Computed properties of YCdInO4 (R3m)

This crystal was derived from ScCdInO4 (R3m; itself made from InGaZnO4 by substitution) by replacing Sc by Y.

Method
The geometry is from LDA (VASP, 520 eV cutoff) under symmetry constraints. Single-point runs followed with the hybrid HSE06 (our DFT code). Values from the machine-learned potential SevenNet-0 and r2SCAN (our DFT code) follow a separate relaxation.

Computing times, on virtual CPUs of a shared Intel Xeon (Granite Rapids) server
Method | k-points | One run
LDA (VASP) | 8×8×8 | not given
r2SCAN (our DFT code) | 8×8×8 | 61 s on 1 CPU
HSE06 (our DFT code) | 5×5×5 | 3.8 min on 1 CPU
SevenNet-0 | n/a | under 1 s on 1 CPU
One run is the wall time to compute the 7-atom cell from scratch, at fixed geometry with those k-points, plus any analysis of its bands, orbitals and charges, which differs between methods.

Structure
The crystal is trigonal (R3m). Its primitive cell in POSCAR format:
YCdInO4
1.0
-3.5731 0 0
1.7866 -3.0944 0
1.7866 1.0315 9.2552
O Y Cd In
4 1 1 1
Direct
0.6056 0.3028 0.9084
0.4071 0.7036 0.1107
0.2318 0.1159 0.3477
0.7302 0.8651 0.5954
0.569 0.7845 0.3535
0.4502 0.2251 0.6753
0.0061 0.003 0.0091

Y has 5 O at 2.06 to 2.25 Å; Cd has 4 O at 2.16 to 2.19 Å; In has 6 O at 2.26 to 2.27 Å.

Properties
Property | Method and value
Band gap (eV) | LDA gives 1.07, HSE06 gives 2.52, r2SCAN gives 1.45
Formation energy (eV/atom) | LDA gives −2.303, SevenNet-0 gives −2.026
Volume per atom (Å³) | LDA gives 14.62, SevenNet-0 gives 15.63, r2SCAN gives 15.12
Bulk modulus (GPa) | SevenNet-0 gives 112
Harmonic-mean electron mass (m_e) | LDA gives 0.207

In LDA the gap is nearly direct; the valence edge is mainly O p.

Stability
At 0 K, SevenNet-0 finds no imaginary vibration in a supercell of 28 atoms.